Monoclinic Ga6Te3SeS2 from first principles

The starting structure is that of GaTe (C2/m), with 1/6 of the Te replaced by Se and 1/3 of the Te replaced by S in one ordered arrangement.

The geometry is from r2SCAN+D3(BJ) (our DFT code, 500 eV cutoff) under symmetry constraints. Single-point runs followed with the hybrid HSE06+D3(BJ) (VASP). Values from rVV10 (our DFT code) follow a separate relaxation.

Computing times, on virtual CPUs of a shared AMD EPYC server
Method | k-points | One run
r2SCAN+D3(BJ) (our DFT code) | 7×7×3 | 3.2 min on 1 CPU
r2SCAN+D3(BJ) (GPAW) | 7×7×3 | not given
rVV10 (our DFT code) | 7×7×3 | 2 min on 1 CPU
r2SCAN+rVV10+SOC (our DFT code) | 7×7×3 | 2.2 min on 4 CPUs
HSE12s (our DFT code) | 4×4×2 | 80 s on 2 CPUs
HSE06+D3(BJ) (VASP) | 4×4×2 | not given
One run is the wall time to compute the 12-atom cell from scratch, at fixed geometry with those k-points, plus any analysis of its bands, orbitals and charges, which differs between methods.

Spin-orbit coupling is left out of the properties listed below, though the crystal holds Te. The formation energy's elemental references include the S8 molecule.

The crystal is monoclinic (Cm). Its primitive cell in fractional coordinates:
a, b, c = 3.878, 8.966, 10.067 Å; α, β, γ = 106.22°, 90°, 77.51°
S 0.8492 0.3017 0.0724
S 0.442 0.116 0.3189
Ga 0.8647 0.2707 0.4144
Ga 0.1466 0.7068 0.5686
Ga 0.7626 0.4748 0.2969
Ga 0.2423 0.5155 0.7002
Ga 0.427 0.146 0.093
Ga 0.5555 0.8891 0.9184
Se 0.1722 0.6555 0.3165
Te 0.1487 0.7025 0.9582
Te 0.8461 0.3079 0.683
Te 0.5433 0.9134 0.6596

Property | Method and value
Band gap (eV) | r2SCAN+D3(BJ) gives 1.42, HSE06+D3(BJ) gives 1.80, rVV10 gives 0.56
Formation energy (eV/atom) | r2SCAN+D3(BJ) gives −0.556, rVV10 gives −0.468
Volume per atom (Å³) | r2SCAN+D3(BJ) gives 27.29, rVV10 gives 28.00
Bulk modulus (GPa) | rVV10 gives 25

In r2SCAN+D3(BJ) the gap is direct; the valence edge is mainly Te p and Ga p.

At 0 K, rVV10 finds no imaginary vibration at the zone centre.